Trigonal CuPt4Ag3 from first principles

This crystal was derived from IrCo4Ag3 (P3m1; itself made from Co by substitution) by replacing Co by Pt, then replacing Ir by Cu.

PBEsol: plane-wave DFT (VASP), gave the structure
MACE-MPA-0: machine-learned potential, relaxed for itself
r2SCAN: meta-GGA DFT (GPAW), at the PBEsol geometry

Computing times, on virtual CPUs of a shared AMD EPYC server
Method | k-points | One run
PBEsol (VASP) | 16×16×2 | not given
MS-B86bl (VASP) | 16×16×2 | not given
r2SCAN (GPAW) | 16×16×2 | 3.3 min on 8 CPUs
MACE-MPA-0 | n/a | under 1 s on 1 CPU
One run is the wall time to compute the 8-atom cell from scratch, at fixed geometry with those k-points, plus any analysis of its bands, orbitals and charges, which differs between methods.

The density of states is a broadened average over interpolated bands, and can be 20% or more from the value at the Fermi level itself.

Property | Method and value
Formation energy (eV/atom) | PBEsol gives 0.029, MACE-MPA-0 gives 0.022
Volume per atom (Å³) | PBEsol gives 15.15, MACE-MPA-0 gives 16.04
Bulk modulus (GPa) | MACE-MPA-0 gives 150
Density of states at E_F (states/eV per atom) | PBEsol gives 0.94, r2SCAN gives 0.84

It has no band gap in PBEsol, and the states at the Fermi level are mainly Pt d.

At 0 K, MACE-MPA-0 finds no imaginary vibration in a supercell of 32 atoms. In PBEsol it is unstable against its elements.

The crystal is trigonal (P3m1). Its primitive cell in extended XYZ format, in Å:
8
Lattice="-1.3753 -2.3821 0 2.7506 0 0 0 0 18.4957" pbc="T T T"
Pt 1.375 -0.794 1.217
Pt 0 -1.588 3.556
Pt 1.375 -0.794 5.884
Pt 0 -1.588 8.236
Ag 0 -1.588 12.491
Ag 1.375 -0.794 14.932
Ag 0 -1.588 17.344
Cu 1.375 -0.794 10.321